Relaxed structures: LiBa3N

In LiBa3N, a fraction x of the Li atoms was replaced by Bi. Every composition used one cell of 10 atoms with 2 of these sites, and the atoms and the lattice relaxed.

LiBa3N (P63/mmc), relaxed in PBEsol (Quantum ESPRESSO):
{"group": "P6_3/mmc", "cell": {"a": 8.129, "c": 6.782}, "sites": [["Ba", "6h", 0.1479, 0.2958, 0.75], ["Li", "2c", "1/3", "2/3", 0.25], ["N", "2a", 0, 0, 0]]}

LiBa3N (P63/mmc), relaxed in AM05 (SIESTA):
{"group": "P6_3/mmc", "cell": {"a": 8.038, "c": 6.731}, "sites": [["Ba", "6h", 0.1499, 0.2998, 0.75], ["Li", "2c", "1/3", "2/3", 0.25], ["N", "2a", 0, 0, 0]]}

LiBiBa6N2 (P-6m2), relaxed in r2SCAN (VASP):
{"group": "P-6m2", "cell": {"a": 7.898, "c": 6.775}, "sites": [["Ba", "3j", 0.3084, 0.1542, 0], ["Ba", "3k", 0.1524, 0.3047, 0.5], ["Bi", "1f", "2/3", "1/3", 0.5], ["Li", "1c", "1/3", "2/3", 0], ["N", "2g", 0, 0, 0.2522]]}

LiBiBa6N2 (P-6m2), relaxed in AM05 (SIESTA):
{"group": "P-6m2", "cell": {"a": 7.797, "c": 6.687}, "sites": [["Ba", "3j", 0.3114, 0.1557, 0], ["Ba", "3k", 0.1541, 0.3082, 0.5], ["Bi", "1f", "2/3", "1/3", 0.5], ["Li", "1c", "1/3", "2/3", 0], ["N", "2g", 0, 0, 0.2522]]}

BiBa3N (P63/mmc), relaxed in PBEsol (Quantum ESPRESSO):
{"group": "P6_3/mmc", "cell": {"a": 7.579, "c": 6.652}, "sites": [["Ba", "6h", 0.1591, 0.3181, 0.75], ["Bi", "2c", "1/3", "2/3", 0.25], ["N", "2a", 0, 0, 0]]}

BiBa3N (P63/mmc), relaxed in AM05 (SIESTA):
{"group": "P6_3/mmc", "cell": {"a": 7.625, "c": 6.68}, "sites": [["Ba", "6h", 0.1584, 0.3168, 0.75], ["Bi", "2c", "1/3", "2/3", 0.25], ["N", "2a", 0, 0, 0]]}
